Relaxed structures: MnFePtNi

In MnFePtNi, every Ni atom was replaced by Co or Pd. Each began in the structure of MnFePtNi, and the atoms and the lattice relaxed within its symmetry.

MnFePtNi (Imm2), spin-polarized, relaxed in r2SCAN (doubtful: it relaxed to a cell whose proportions differ from the given one's by over 8%):
{"group": "Imm2", "cell": {"a": 3.58, "b": 3.773, "c": 7.773}, "sites": [["Fe", "2a", 0, 0, 0.5011], ["Mn", "2b", 0, 0.5, 0.7545], ["Ni", "2b", 0, 0.5, 0.2452], ["Pt", "2a", 0, 0, 0.9992]]}

MnFePtNi (Imm2), spin-polarized, relaxed in HSE06 (doubtful: it relaxed to a cell whose proportions differ from the given one's by over 8%):
{"group": "Imm2", "cell": {"a": 3.53, "b": 3.888, "c": 8.184}, "sites": [["Fe", "2a", 0, 0, 0.5042], ["Mn", "2b", 0, 0.5, 0.7514], ["Ni", "2b", 0, 0.5, 0.2451], ["Pt", "2a", 0, 0, 0.9993]]}

MnFePtPd (Imm2), spin-polarized, relaxed in HSE06 (doubtful: it relaxed to a cell whose proportions differ from the given one's by over 8%):
{"group": "Imm2", "cell": {"a": 3.706, "b": 3.837, "c": 8.457}, "sites": [["Fe", "2a", 0, 0, 0.4987], ["Mn", "2b", 0, 0.5, 0.7514], ["Pd", "2b", 0, 0.5, 0.249], ["Pt", "2a", 0, 0, 0.0009]]}

MnFePtPd (Imm2), held on the lattice of MnFePtNi, spin-polarized, relaxed in PBEsol:
{"group": "Imm2", "cell": {"a": 3.616, "b": 3.663, "c": 7.296}, "sites": [["Fe", "2a", 0, 0, 0.4999], ["Mn", "2b", 0, 0.5, 0.7489], ["Pd", "2b", 0, 0.5, 0.2497], ["Pt", "2a", 0, 0, 0.0016]]}

MnFePtPd (Imm2), held on the lattice of MnFePtNi, spin-polarized, relaxed in HSE06:
{"group": "Imm2", "cell": {"a": 3.741, "b": 3.855, "c": 7.843}, "sites": [["Fe", "2a", 0, 0, 0.4986], ["Mn", "2b", 0, 0.5, 0.7517], ["Pd", "2b", 0, 0.5, 0.2489], ["Pt", "2a", 0, 0, 0.0008]]}
